Relaxed structures: Lu2V2O7

In Lu2V2O7 at 4 GPa, every V atom was replaced by Mn, Sn or Pb. Each began in the structure of Lu2V2O7, and the atoms and the lattice relaxed at 4 GPa within its symmetry.

Lu2Mn2O7 (Fd-3m), at 4 GPa, spin-polarized, relaxed in r2SCAN (VASP):
{"group": "Fd-3m", "origin": 2, "cell": {"a": 9.76}, "sites": [["Lu", "16c", 0, 0, 0], ["Mn", "16d", 0, 0, 0.5], ["O", "8a", 0.125, 0.125, 0.125], ["O", "48f", 0.0799, 0.375, 0.875]]}

Lu2Mn2O7 (Fd-3m), at 4 GPa, spin-polarized, relaxed in PBEsol (VASP):
{"group": "Fd-3m", "origin": 2, "cell": {"a": 9.719}, "sites": [["Lu", "16c", 0, 0, 0], ["Mn", "16d", 0, 0, 0.5], ["O", "8a", 0.125, 0.125, 0.125], ["O", "48f", 0.0803, 0.375, 0.875]]}

Lu2Sn2O7 (Fd-3m), at 4 GPa, relaxed in r2SCAN (VASP):
{"group": "Fd-3m", "origin": 2, "cell": {"a": 10.252}, "sites": [["Lu", "16c", 0, 0, 0], ["O", "8a", 0.125, 0.125, 0.125], ["O", "48f", 0.0907, 0.375, 0.875], ["Sn", "16d", 0, 0, 0.5]]}

Lu2Sn2O7 (Fd-3m), at 4 GPa, relaxed in PBEsol (VASP):
{"group": "Fd-3m", "origin": 2, "cell": {"a": 10.233}, "sites": [["Lu", "16c", 0, 0, 0], ["O", "8a", 0.125, 0.125, 0.125], ["O", "48f", 0.0924, 0.375, 0.875], ["Sn", "16d", 0, 0, 0.5]]}

Lu2Pb2O7 (Fd-3m), at 4 GPa, relaxed in r2SCAN (VASP):
{"group": "Fd-3m", "origin": 2, "cell": {"a": 10.499}, "sites": [["Lu", "16c", 0, 0, 0], ["O", "8a", 0.125, 0.125, 0.125], ["O", "48f", 0.1015, 0.375, 0.875], ["Pb", "16d", 0, 0, 0.5]]}

Lu2Pb2O7 (Fd-3m), at 4 GPa, relaxed in PBEsol (VASP):
{"group": "Fd-3m", "origin": 2, "cell": {"a": 10.476}, "sites": [["Lu", "16c", 0, 0, 0], ["O", "8a", 0.125, 0.125, 0.125], ["O", "48f", 0.1031, 0.375, 0.875], ["Pb", "16d", 0, 0, 0.5]]}
